Trigonal MoRu2Ag from first principles

This crystal was built from MoRu2Ir (P3m1; itself made from Ru by substitution) by replacing Ir by Ag.

PBEsol: plane-wave DFT, gave the structure
PET-OMat-S: machine-learned potential, relaxed for itself

Computing times, on virtual CPUs of a shared Intel Xeon (Granite Rapids) server
Method | k-points | Work | Runs | Total CPU time
PBEsol | 15×15×4 | 4 cells of 4 atoms, relaxed, some with phonons, elastic constants, plasma energy and resistivity | 140 | 23 h
r2SCAN | 15×15×4 | 4 cells of 4 atoms, relaxed, some with phonons, elastic constants and plasma energy | 82 | 4 h
PET-OMat-S | n/a | 4 cells of 4 atoms, relaxed, some with phonons and elastic constants | 119 | 1.1 min
This crystal was computed as one of a series. A total includes any relaxation, mostly from another method's geometry, and further runs for band edges, spin states, other properties or references, whose cells and meshes can differ.

The plasma energy is the unscreened one, from the bands' slopes on the Fermi surface, which was sampled on a fine grid of its own, and not on the k-mesh. It is not the plasmon's energy, which is shifted by transitions between bands. Among metals that have been measured, Drude fits to optical data mostly come within 10% of such values for simple and noble metals. They are up to about 40% lower for transition metals and their compounds, and lower still for strongly correlated ones. The mean over directions is a root mean square, and can be far from the value in any one direction: here the values in the basal plane and along c differ by a factor of up to 1.6. The resistivity is only the part that phonons cause in a perfect, ordered crystal, by the Boltzmann equation with harmonic phonons and no thermal expansion. In tests, half of 39 compounds measured 1.2 to 2 times PBEsol's, in part from their defects. A third measured more, carbides often several times as much, and a few somewhat less. With a mean free path under about 3 nm a real metal's resistivity begins to saturate. That is left out, and may be why PBEsol puts titanium's and vanadium's about 25% high. The mean over directions is the inverse of the mean conductivity, and is near a polycrystal's value.

Property | Method and value
Formation energy (eV/atom) | PBEsol gives 0.251, PET-OMat-S gives 0.240
Volume per atom (Å³) | PBEsol gives 14.63, PET-OMat-S gives 15.23
Resistivity from phonons at 300 K (mean over directions), in μΩ cm | PBEsol gives 29.2
Drude plasma energy (mean over directions), in eV | PBEsol gives 5.95

It has no band gap in PBEsol, and the states at the Fermi level are mainly Ru d and Mo d.

At 0 K, PBEsol finds no imaginary vibration in a supercell of 128 atoms. In PBEsol it is unstable against its elements.

data_MoRu2Ag
_symmetry_space_group_name_H-M 'P3m1'
_symmetry_Int_Tables_number 156
_cell_length_a 2.734
_cell_length_b 2.734
_cell_length_c 9.042
_cell_angle_alpha 90
_cell_angle_beta 90
_cell_angle_gamma 120
loop_
_atom_site_label
_atom_site_fract_x
_atom_site_fract_y
_atom_site_fract_z
Mo1 0.3333 0.6667 0.1078
Ru1 0.3333 0.6667 0.643
Ru2 0.6667 0.3333 0.8705
Ag1 0.6667 0.3333 0.3787